BaCo3NiO8 (R-3m)

The starting structure is a calculated one, made by putting other elements into a structure from the Materials Project or the Crystallography Open Database and relaxing it with the learned potential PET-OMat.

r2SCAN: meta-GGA DFT (our DFT code), gave the structure
PBEsol: plane-wave DFT (our DFT code), relaxed for itself
MACE-MPA-0: machine-learned potential, relaxed for itself

Computing times, on virtual CPUs of a shared AMD EPYC server
Method | k-points | One run
r2SCAN (our DFT code) | 5×5×5 | 95 s on 1 CPU
r2SCAN (VASP) | 5×5×5 | not given
PBEsol (our DFT code) | 5×5×5 | 64 s on 1 CPU
MN15-L (VASP) | 5×5×5 | not given
HSE06 (VASP) | 3×3×3 | not given
MACE-MPA-0 | n/a | under 1 s on 1 CPU
One run is the wall time to compute the 13-atom cell from scratch, at fixed geometry with those k-points, plus any analysis of its bands, orbitals and charges, which differs between methods.

r2SCAN often misses the gap of magnetic compounds like this one. The spins were started parallel, and another order may lie lower.

The crystal is trigonal (R-3m). Its primitive cell in extended XYZ format, in Å:
13
Lattice="2.7994 1.6162 6.2052 -2.7994 1.6162 6.2052 0 -3.2325 6.2052" pbc="T T T"
O 0 0 4.039
O 0 0 14.577
O -1.391 0.803 8.344
O 1.391 -0.803 10.271
O 0 -1.606 8.344
O 0 1.606 10.271
O 1.391 0.803 8.344
O -1.391 -0.803 10.271
Co 0 -1.616 3.103
Co 1.4 0.808 3.103
Co -1.4 0.808 3.103
Ni 0 0 9.308
Ba 0 0 0

Ba has 6 O at 2.69 Å; Co has 6 O at 1.87 to 1.89 Å; Ni has 6 O at 1.87 Å.

At 0 K, PBEsol finds no imaginary vibration at the zone centre.

Property | r2SCAN | PBEsol | MACE-MPA-0
Formation energy (eV/atom) | −1.562 | −1.409 | n/a
Bulk modulus (GPa) | n/a | 99 | 67
Shear modulus (GPa) | n/a | 48 | 27

mBJ in the program VASP has no result, as it failed a test of convergence. The hybrid HISS in our DFT code has no result, as its electronic state failed the program's own checks.